Relaxed structures: Fe2Co5

Films of Fe2Co5 with (100) faces were cut to different thicknesses. Each has the bulk's composition, and bare surfaces. Indices refer to the conventional cell of the ordered crystal (C2/m). On the cubic axes of the simpler crystal in which Fe and Co aren't told apart, (100) is of the type {310}. The in-plane lattice was held at the bulk's, and all atoms relaxed.

Fe2Co5 (C2/m), spin-polarized, relaxed in PBE:
{"group": "C2/m", "cell": {"a": 7.952, "b": 3.532, "c": 5.638, "beta": 98.48}, "sites": [["Co", "2d", 0, 0.5, 0.5], ["Co", "4i", 0.0682, 0, 0.2203], ["Co", "4i", 0.2177, 0, 0.6362], ["Fe", "4i", 0.1426, 0.5, 0.9243]]}

The (100) surface of Fe2Co5 (C2/m), 3.9 Å film, spin-polarized, relaxed in PBE:
7
Lattice="3.532 0 0 0 5.638 0 0 0 16.4252" pbc="T T F"
Co 1.766 1.573 6.77
Fe 0 5.56 7.112
Co 1.766 3.918 7.517
Co 0 2.233 8.213
Co 1.766 0.548 8.908
Fe 0 4.544 9.313
Co 1.766 2.892 9.655

The (100) surface of Fe2Co5 (C2/m), 7.9 Å film, spin-polarized, relaxed in PBE:
14
Lattice="3.532 0 0 0 5.638 0 0 0 20.3579" pbc="T T F"
Co 1.766 1.716 6.709
Fe 0 5.581 7.05
Co 1.766 3.921 7.667
Co 0 2.223 8.209
Co 1.766 0.563 8.77
Fe 0 4.454 9.321
Co 1.766 2.748 9.929
Co 0 1.132 10.429
Fe 1.766 5.064 11.037
Co 0 3.316 11.588
Co 1.766 1.657 12.149
Co 0 5.597 12.691
Fe 1.766 3.937 13.308
Co 0 2.164 13.649

The (100) surface of Fe2Co5 (C2/m), 11.8 Å film, spin-polarized, relaxed in PBE:
21
Lattice="3.532 0 0 0 5.638 0 0 0 24.2906" pbc="T T F"
Co 1.766 1.722 6.708
Fe 0 5.588 7.051
Co 1.766 3.923 7.671
Co 0 2.222 8.211
Co 1.766 0.567 8.772
Fe 0 4.456 9.317
Co 1.766 2.752 9.934
Co 0 1.135 10.438
Fe 1.766 5.06 11.023
Co 0 3.302 11.609
Co 1.766 1.647 12.145
Co 0 5.629 12.681
Fe 1.766 3.872 13.268
Co 0 2.159 13.853
Co 1.766 0.542 14.357
Fe 0 4.475 14.974
Co 1.766 2.727 15.518
Co 0 1.072 16.08
Co 1.766 5.009 16.619
Fe 0 3.343 17.24
Co 1.766 1.572 17.582
